Relaxed structures: Ta3NbO10

Biaxial strain was applied to Ta3NbO10 in the (001) plane. Positive strain is tensile. Indices refer to the conventional cell of the ordered crystal (Pm). The atoms and the rest of the lattice relaxed, so that the only stress is the imposed one.

Ta3NbO10 (Pm), +1.2% biaxial strain in the (001) plane, relaxed in LDA:
{"group": "Pm", "cell": {"a": 5.689, "b": 3.563, "c": 11.718, "beta": 90.03}, "sites": [["Nb", "1b", 0.6652, 0.5, 0.3594], ["O", "1a", 0.2285, 0, 0.6116], ["O", "1a", 0.2727, 0, 0.1123], ["O", "1a", 0.7284, 0, 0.8883], ["O", "1a", 0.7714, 0, 0.3878], ["O", "1b", 0.0012, 0.5, 0.9995], ["O", "1b", 0.0774, 0.5, 0.7603], ["O", "1b", 0.4224, 0.5, 0.2612], ["O", "1b", 0.5, 0.5, 0.5002], ["O", "1b", 0.5776, 0.5, 0.7396], ["O", "1b", 0.9221, 0.5, 0.2387], ["Ta", "1b", 0.1663, 0.5, 0.1408], ["Ta", "1b", 0.3332, 0.5, 0.6412], ["Ta", "1b", 0.8336, 0.5, 0.8591]]}

Ta3NbO10 (Pm), +2.4% biaxial strain in the (001) plane, relaxed in LDA:
{"group": "Pm", "cell": {"a": 5.757, "b": 3.606, "c": 11.723, "beta": 90.01}, "sites": [["Nb", "1b", 0.6556, 0.5, 0.3575], ["O", "1a", 0.2453, 0, 0.6161], ["O", "1a", 0.2558, 0, 0.1164], ["O", "1a", 0.745, 0, 0.8839], ["O", "1a", 0.7544, 0, 0.3836], ["O", "1b", 0.0005, 0.5, 0.9997], ["O", "1b", 0.0861, 0.5, 0.7598], ["O", "1b", 0.4146, 0.5, 0.2601], ["O", "1b", 0.4993, 0.5, 0.5], ["O", "1b", 0.5863, 0.5, 0.7402], ["O", "1b", 0.9144, 0.5, 0.2398], ["Ta", "1b", 0.1567, 0.5, 0.1427], ["Ta", "1b", 0.3429, 0.5, 0.6431], ["Ta", "1b", 0.8431, 0.5, 0.8572]]}

Ta3NbO10 (Pm), +3.6% biaxial strain in the (001) plane, relaxed in LDA:
{"group": "Pm", "cell": {"a": 5.824, "b": 3.648, "c": 11.828, "beta": 90.01}, "sites": [["Nb", "1b", 0.6352, 0.5, 0.6457], ["O", "1a", 0.2291, 0, 0.8763], ["O", "1a", 0.2722, 0, 0.3765], ["O", "1a", 0.7276, 0, 0.6238], ["O", "1a", 0.7717, 0, 0.1235], ["O", "1b", 0.0005, 0.5, 0.0003], ["O", "1b", 0.1111, 0.5, 0.2378], ["O", "1b", 0.3894, 0.5, 0.7374], ["O", "1b", 0.4994, 0.5, 0.5], ["O", "1b", 0.6113, 0.5, 0.2622], ["O", "1b", 0.8892, 0.5, 0.7628], ["Ta", "1b", 0.1365, 0.5, 0.8542], ["Ta", "1b", 0.3634, 0.5, 0.3537], ["Ta", "1b", 0.8635, 0.5, 0.1459]]}

Ta3NbO10 (Pm), +3.6% biaxial strain in the (001) plane, other dimensions held, relaxed in LDA:
{"group": "Pm", "cell": {"a": 5.824, "b": 3.648, "c": 11.761, "beta": 90.03}, "sites": [["Nb", "1b", 0.6419, 0.5, 0.3552], ["O", "1a", 0.2347, 0, 0.1219], ["O", "1a", 0.2662, 0, 0.6216], ["O", "1a", 0.7335, 0, 0.3783], ["O", "1a", 0.766, 0, 0.8782], ["O", "1b", 0.0002, 0.5, 0.9998], ["O", "1b", 0.1011, 0.5, 0.7602], ["O", "1b", 0.4, 0.5, 0.2603], ["O", "1b", 0.4988, 0.5, 0.4999], ["O", "1b", 0.6012, 0.5, 0.7397], ["O", "1b", 0.8997, 0.5, 0.2396], ["Ta", "1b", 0.1429, 0.5, 0.1452], ["Ta", "1b", 0.3566, 0.5, 0.6455], ["Ta", "1b", 0.857, 0.5, 0.8548]]}
